Relaxed structures: Cu2InAlO4

A uniaxial stress strained Cu2InAlO4 along [0001]. Positive strain is tensile. The atoms and the rest of the lattice relaxed, so that the only stress is the imposed one.

Cu2InAlO4 (P-3m1), -0.5% uniaxial strain along [0001], relaxed in PBE (VASP):
{"group": "P-3m1", "cell": {"a": 3.116, "c": 11.61}, "sites": [["Al", "1a", 0, 0, 0], ["Cu", "2d", "1/3", "2/3", 0.2381], ["In", "1b", 0, 0, 0.5], ["O", "2d", "1/3", "2/3", 0.0775], ["O", "2d", "1/3", "2/3", 0.398]]}

Cu2InAlO4 (P-3m1), -1% uniaxial strain along [0001], relaxed in PBE (VASP):
{"group": "P-3m1", "cell": {"a": 3.122, "c": 11.551}, "sites": [["Al", "1a", 0, 0, 0], ["Cu", "2d", "1/3", "2/3", 0.2381], ["In", "1b", 0, 0, 0.5], ["O", "2d", "1/3", "2/3", 0.0773], ["O", "2d", "1/3", "2/3", 0.3983]]}

Cu2InAlO4 (P-3m1), -1.5% uniaxial strain along [0001], relaxed in PBE (VASP):
{"group": "P-3m1", "cell": {"a": 3.129, "c": 11.493}, "sites": [["Al", "1a", 0, 0, 0], ["Cu", "2d", "1/3", "2/3", 0.2381], ["In", "1b", 0, 0, 0.5], ["O", "2d", "1/3", "2/3", 0.077], ["O", "2d", "1/3", "2/3", 0.3986]]}

Cu2InAlO4 (P-3m1), -1.5% uniaxial strain along [0001], other dimensions held, relaxed in PBE (VASP):
{"group": "P-3m1", "cell": {"a": 3.111, "c": 11.493}, "sites": [["Al", "1a", 0, 0, 0], ["Cu", "2d", "1/3", "2/3", 0.238], ["In", "1b", 0, 0, 0.5], ["O", "2d", "1/3", "2/3", 0.0772], ["O", "2d", "1/3", "2/3", 0.3982]]}
